Relaxed structures: ZrTaIr2

Films of ZrTaIr2 with (110) faces were cut to different thicknesses. Each has the bulk's composition, and bare surfaces. The in-plane lattice was held at the bulk's, and all atoms relaxed.

ZrTaIr2 (P4/mmm), relaxed in r2SCAN+SOC:
{"group": "P4/mmm", "cell": {"a": 2.992, "c": 7.522}, "sites": [["Ir", "2h", 0.5, 0.5, 0.2727], ["Ta", "1b", 0, 0, 0.5], ["Zr", "1a", 0, 0, 0]]}

The (110) surface of ZrTaIr2 (P4/mmm), 4.2 Å film, relaxed in r2SCAN:
8
Lattice="7.5229 0 0 0 4.2293 0 0 0 15.0945" pbc="T T F"
Zr 0 2.115 6.436
Ta 3.761 2.115 6.42
Ir 2.137 0 6.654
Ir 5.386 0 6.654
Ir 2.137 2.115 8.44
Ir 5.386 2.115 8.44
Zr 0 0 8.658
Ta 3.761 0 8.675

The (110) surface of ZrTaIr2 (P4/mmm), 4.2 Å film, relaxed in PBEsol:
8
Lattice="7.5572 0 0 0 4.1742 0 0 0 15.0945" pbc="T T F"
Zr 0 2.087 6.447
Ta 3.779 2.087 6.425
Ir 2.129 0 6.664
Ir 5.428 0 6.664
Ir 2.129 2.087 8.43
Ir 5.428 2.087 8.43
Zr 0 0 8.648
Ta 3.779 0 8.67

The (110) surface of ZrTaIr2 (P4/mmm), 4.2 Å film, relaxed in r2SCAN+SOC:
8
Lattice="7.5214 0 0 0 4.2317 0 0 0 15.0945" pbc="T T F"
Zr 0 2.116 6.437
Ta 3.761 2.116 6.418
Ir 2.136 0 6.656
Ir 5.385 0 6.656
Ir 2.136 2.116 8.439
Ir 5.385 2.116 8.439
Zr 0 0 8.657
Ta 3.761 0 8.677

The (110) surface of ZrTaIr2 (P4/mmm), 6.3 Å film, relaxed in r2SCAN:
12
Lattice="7.5229 0 0 0 4.2293 0 0 0 17.189" pbc="T T F"
Zr 0 2.115 6.232
Ta 3.761 2.115 6.318
Ir 2.058 0 6.619
Ir 5.464 0 6.619
Zr 0 0 8.594
Ta 3.761 0 8.594
Ir 2.173 2.115 8.594
Ir 5.35 2.115 8.594
Ir 2.058 0 10.57
Ir 5.464 0 10.57
Ta 3.761 2.115 10.871
Zr 0 2.115 10.957

The (110) surface of ZrTaIr2 (P4/mmm), 6.3 Å film, relaxed in PBEsol:
12
Lattice="7.5572 0 0 0 4.1742 0 0 0 17.189" pbc="T T F"
Zr 0 2.087 6.289
Ta 3.779 2.087 6.337
Ir 2.069 0 6.634
Ir 5.488 0 6.634
Zr 0 0 8.594
Ta 3.779 0 8.594
Ir 2.154 2.087 8.594
Ir 5.403 2.087 8.594
Ir 2.069 0 10.555
Ir 5.488 0 10.555
Zr 0 2.087 10.9
Ta 3.779 2.087 10.852

The (110) surface of ZrTaIr2 (P4/mmm), 6.3 Å film, relaxed in r2SCAN+SOC:
12
Lattice="7.5214 0 0 0 4.2317 0 0 0 17.189" pbc="T T F"
Zr 0 2.116 6.243
Ta 3.761 2.116 6.326
Ir 2.059 0 6.619
Ir 5.463 0 6.619
Zr 0 0 8.594
Ta 3.761 0 8.594
Ir 2.164 2.116 8.594
Ir 5.357 2.116 8.594
Ir 2.059 0 10.57
Ir 5.463 0 10.57
Zr 0 2.116 10.946
Ta 3.761 2.116 10.863

The (110) surface of ZrTaIr2 (P4/mmm), 8.4 Å film, relaxed in r2SCAN:
16
Lattice="7.5229 0 0 0 4.2293 0 0 0 19.2835" pbc="T T F"
Zr 0 2.115 6.102
Ir 2.03 0 6.62
Ir 5.492 0 6.62
Ta 3.761 2.115 6.665
Zr 0 0 8.429
Ir 1.784 2.115 8.593
Ir 5.739 2.115 8.593
Ta 3.761 0 8.717
Ta 3.761 2.115 10.566
Ir 1.784 0 10.691
Ir 5.739 0 10.691
Zr 0 2.115 10.854
Ta 3.761 0 12.619
Ir 2.03 2.115 12.663
Ir 5.492 2.115 12.663
Zr 0 0 13.182

The (110) surface of ZrTaIr2 (P4/mmm), 8.4 Å film, relaxed in PBEsol:
16
Lattice="7.5572 0 0 0 4.1742 0 0 0 19.2835" pbc="T T F"
Zr 0 2.087 6.134
Ir 1.994 0 6.648
Ir 5.563 0 6.648
Ta 3.779 2.087 6.675
Zr 0 0 8.455
Ir 1.826 2.087 8.606
Ir 5.731 2.087 8.606
Ta 3.779 0 8.705
Ta 3.779 2.087 10.578
Ir 1.826 0 10.677
Ir 5.731 0 10.677
Zr 0 2.087 10.829
Ta 3.779 0 12.608
Ir 1.994 2.087 12.636
Ir 5.563 2.087 12.636
Zr 0 0 13.149

The (110) surface of ZrTaIr2 (P4/mmm), 8.4 Å film, relaxed in r2SCAN+SOC:
16
Lattice="7.5214 0 0 0 4.2317 0 0 0 19.2835" pbc="T T F"
Zr 0 2.116 6.106
Ir 2.033 0 6.621
Ir 5.488 0 6.621
Ta 3.761 2.116 6.672
Zr 0 0 8.431
Ir 1.787 2.116 8.59
Ir 5.734 2.116 8.59
Ta 3.761 0 8.718
Ta 3.761 2.116 10.565
Ir 1.787 0 10.693
Ir 5.734 0 10.693
Zr 0 2.116 10.853
Ta 3.761 0 12.612
Ir 2.033 2.116 12.662
Ir 5.488 2.116 12.662
Zr 0 0 13.178

The (110) surface of ZrTaIr2 (P4/mmm), 10.5 Å film, relaxed in r2SCAN:
20
Lattice="7.5229 0 0 0 4.2293 0 0 0 21.378" pbc="T T F"
Zr 0 2.115 6.08
Ta 3.761 2.115 6.508
Ir 2.093 0 6.626
Ir 5.429 0 6.626
Zr 0 0 8.372
Ir 1.926 2.115 8.594
Ir 5.597 2.115 8.594
Ta 3.761 0 8.771
Ir 1.785 0 10.689
Ir 5.738 0 10.689
Zr 0 2.115 10.689
Ta 3.761 2.115 10.689
Ta 3.761 0 12.607
Ir 1.926 2.115 12.784
Ir 5.597 2.115 12.784
Zr 0 0 13.006
Ir 2.093 0 14.752
Ir 5.429 0 14.752
Ta 3.761 2.115 14.87
Zr 0 2.115 15.298

The (110) surface of ZrTaIr2 (P4/mmm), 10.5 Å film, relaxed in PBEsol:
20
Lattice="7.5572 0 0 0 4.1742 0 0 0 21.378" pbc="T T F"
Zr 0 2.087 6.138
Ta 3.779 2.087 6.637
Ir 2.046 0 6.657
Ir 5.511 0 6.657
Zr 0 0 8.406
Ir 1.907 2.087 8.618
Ir 5.65 2.087 8.618
Ta 3.779 0 8.772
Ir 1.82 0 10.689
Ir 5.737 0 10.689
Zr 0 2.087 10.689
Ta 3.779 2.087 10.689
Ta 3.779 0 12.606
Ir 1.907 2.087 12.76
Ir 5.65 2.087 12.76
Zr 0 0 12.972
Ir 2.046 0 14.721
Ir 5.511 0 14.721
Ta 3.779 2.087 14.741
Zr 0 2.087 15.24

The (110) surface of ZrTaIr2 (P4/mmm), 10.5 Å film, relaxed in r2SCAN+SOC:
20
Lattice="7.5214 0 0 0 4.2317 0 0 0 21.378" pbc="T T F"
Zr 0 2.116 6.093
Ta 3.761 2.116 6.52
Ir 2.095 0 6.627
Ir 5.426 0 6.627
Zr 0 0 8.378
Ir 1.929 2.116 8.59
Ir 5.593 2.116 8.59
Ta 3.761 0 8.772
Ir 1.787 0 10.689
Ir 5.735 0 10.689
Zr 0 2.116 10.689
Ta 3.761 2.116 10.689
Ta 3.761 0 12.606
Ir 1.929 2.116 12.788
Ir 5.593 2.116 12.788
Zr 0 0 13
Ir 2.095 0 14.751
Ir 5.426 0 14.751
Ta 3.761 2.116 14.858
Zr 0 2.116 15.285
